Crystal record: Mn5Ni (Amm2)

Mn5Ni was built from Mn5Co (Amm2) by replacing Co by Ni.

How was it computed?
VASP relaxed the cell in r2SCAN, with PBE PAW potentials (Mn_pv, Ni), a 500 eV cutoff, Gaussian smearing of 0.1 eV. A copy was also relaxed with PBEsol (VASP).

Computing times, on virtual CPUs of a shared Intel Xeon server
Method | k-points | One run
r2SCAN (VASP) | 14×9×14 | not given
r2SCAN (GPAW) | 14×9×14 | 16 min on 8 CPUs
PBEsol (VASP) | 14×9×14 | not given
v2-sregTM (VASP) | 14×9×14 | not given
RPA@r2SCAN (VASP) | n/a | not given
One run is the wall time to compute the 6-atom cell from scratch, at fixed geometry with those k-points, plus any analysis of its bands, orbitals and charges, which differs between methods. The RPA's time for a cell covers about twenty starts of its program, on the primitive cell and several k-meshes, which count as one run.

The properties listed below are for a state with no moment on Mn or Ni. The formation energy's elemental references include antiferromagnetic fcc Mn. The density of states is a broadened average over interpolated bands, and can be 20% or more from the value at the Fermi level itself. A review of the runs doubts the formation energy from r2SCAN (VASP), as a missing or small moment may come from starting with too little spin, or none.

What does the calculation predict?
Property | r2SCAN | PBEsol
Formation energy (eV/atom) | 0.438 | −0.033
Volume per atom (Å³) | 10.38 | 10.27
Density of states at E_F (states/eV per atom) | 1.26 | 1.31

It has no band gap in r2SCAN, and the states at the Fermi level are mainly Mn d. The force field MEAM disagrees on the volume per atom, giving 12.24 Å³.

What is known of its stability?
At 0 K, the machine-learned potential SevenNet-0 finds no imaginary vibration in a supercell of 48 atoms. In r2SCAN it is unstable against its elements. The RPA's numerical error is about 5 meV per atom in a crystal with a clear gap and 15 in one without, or at times three times that, so it doesn't resolve smaller differences. Its formation energies count from magnetic elements whose own energies can be 0.1 to 0.2 eV per atom off. In RPA@r2SCAN (VASP), at the r2SCAN geometry, this crystal's formation energy from the elements is 0.025 eV/atom.

Where are the atoms?
The crystal is orthorhombic (Amm2). Its primitive cell in JSON:
{"lattice_angstrom": [[0.0, -2.4493, 0.0], [3.9366, 0.0, 0.0], [0.0, 1.2246, 6.4575]], "species": ["Mn", "Mn", "Mn", "Mn", "Mn", "Ni"], "fractional": [[0.9987, 0.0, 0.9973], [0.6658, 0.0, 0.3317], [0.3348, 0.0, 0.6695], [0.8921, 0.5, 0.7842], [0.5585, 0.5, 0.1171], [0.2231, 0.5, 0.4462]]}